Relaxed structures: MgSnSTe

Hydrostatic pressure was applied to MgSnSTe. The atoms and the lattice relaxed at each pressure.

MgSnSTe (P4/mmm), unstable to distortion according to a learned potential, relaxed in PBE (VASP):
{"group": "P4/mmm", "cell": {"a": 4.135, "c": 6.101}, "sites": [["Mg", "1d", 0.5, 0.5, 0.5], ["S", "1c", 0.5, 0.5, 0], ["Sn", "1a", 0, 0, 0], ["Te", "1b", 0, 0, 0.5]]}

MgSnSTe (P4/mmm), at 0.5 GPa, relaxed in PBE (VASP):
{"group": "P4/mmm", "cell": {"a": 4.122, "c": 6.077}, "sites": [["Mg", "1d", 0.5, 0.5, 0.5], ["S", "1c", 0.5, 0.5, 0], ["Sn", "1a", 0, 0, 0], ["Te", "1b", 0, 0, 0.5]]}

MgSnSTe (P4/mmm), at 1 GPa, relaxed in PBE (VASP):
{"group": "P4/mmm", "cell": {"a": 4.11, "c": 6.056}, "sites": [["Mg", "1d", 0.5, 0.5, 0.5], ["S", "1c", 0.5, 0.5, 0], ["Sn", "1a", 0, 0, 0], ["Te", "1b", 0, 0, 0.5]]}

MgSnSTe (P4/mmm), at 1.5 GPa, relaxed in PBE (VASP):
{"group": "P4/mmm", "cell": {"a": 4.098, "c": 6.035}, "sites": [["Mg", "1d", 0.5, 0.5, 0.5], ["S", "1c", 0.5, 0.5, 0], ["Sn", "1a", 0, 0, 0], ["Te", "1b", 0, 0, 0.5]]}

MgSnSTe (P4/mmm), at 2 GPa, relaxed in PBE (VASP):
{"group": "P4/mmm", "cell": {"a": 4.087, "c": 6.015}, "sites": [["Mg", "1d", 0.5, 0.5, 0.5], ["S", "1c", 0.5, 0.5, 0], ["Sn", "1a", 0, 0, 0], ["Te", "1b", 0, 0, 0.5]]}
